Mn2GeSe4 (Cmmm)

Mn2GeSe4 was derived from Mn2SnS4 (Cmmm) by replacing S by Se, then replacing Sn by Ge.

Method
Our DFT code relaxed the cell in r2SCAN, with our DFT code's soft PAW datasets, plane waves to 500 eV, Gaussian smearing of 0.1 eV. That geometry also served for optB86b-vdW+SOC (VASP). A copy was also relaxed with PBEsol (our DFT code).

Computing times, on virtual CPUs of a shared AMD EPYC server
Method | k-points | One run
r2SCAN (our DFT code) | 6×6×10 | 92 s on 2 CPUs
PBEsol (our DFT code) | 6×6×10 | 91 s on 1 CPU
optB86b-vdW+SOC (VASP) | 6×6×10 | not given
r2SCAN+rVV10 (our DFT code) | 6×6×10 | 59 s on 2 CPUs
TM (VASP) | 6×6×10 | not given
HISS (our DFT code) | 5×5×8 | 73 s on 8 CPUs
HSE06 (our DFT code) | 5×5×8 | 74 s on 8 CPUs
PBEsol+DMFT (w2dynamics) | 10×6×6 | not given
One run is the wall time to compute the 7-atom cell from scratch, at fixed geometry with those k-points, plus any analysis of its bands, orbitals and charges, which differs between methods. DMFT's k-points and times are for primitive cells, which can have fewer atoms, and one run covers its bands and all the iterations of its loop.

r2SCAN tends to overstate a metal's moments. The formation energy's elemental references include antiferromagnetic fcc Mn. The density of states is a broadened average over interpolated bands, and can be 20% or more from the value at the Fermi level itself. Bulk Mn2GeSe4 was computed with one antiparallel order, which can lower its symmetry. At its relaxed geometry under PBEsol, the parallel order ends about 70 meV per magnetic atom lower, so the moment, gap and stability given are not the ground state's.

Structure
The crystal is orthorhombic (Cmmm). Its primitive cell in extended XYZ format, in Å:
7
Lattice="-5.3364 3.857 0 5.3364 3.857 0 0 0 -3.7085" pbc="T T T"
Se 0 2.042 0
Se 0 5.672 0
Se -2.571 3.857 -1.854
Se 2.571 3.857 -1.854
Mn 2.668 1.929 0
Mn -2.668 1.929 0
Ge 0 3.857 -1.854

Properties
Property | Method and value
Formation energy (eV/atom) | r2SCAN gives −0.592, PBEsol gives −0.270
Volume per atom (Å³) | r2SCAN gives 21.81, PBEsol gives 19.98
Bulk modulus (GPa) | PBEsol gives 54
Density of states at E_F (states/eV per atom) | r2SCAN gives 0.20, PBEsol gives 0.45, optB86b-vdW+SOC gives 0.39
Shear modulus (GPa) | PBEsol gives 32

It has no band gap in r2SCAN, and the states at the Fermi level are mainly Se p and Mn d. Dynamical mean-field theory (PBEsol+DMFT in w2dynamics; U = 6 eV and J = 0.76 eV on Mn d; a static U of 3 eV on Se p) describes the paramagnet at 600 K. Such results depend on U and J, and some true Mott insulators stay metals. The paramagnet is a bad metal, in which d electrons of Mn scatter too strongly to form quasiparticles, so it has no mass enhancement. It has unscreened d moments of up to 4.3 μB.

Stability
At 0 K, r2SCAN finds no imaginary vibration at the zone centre.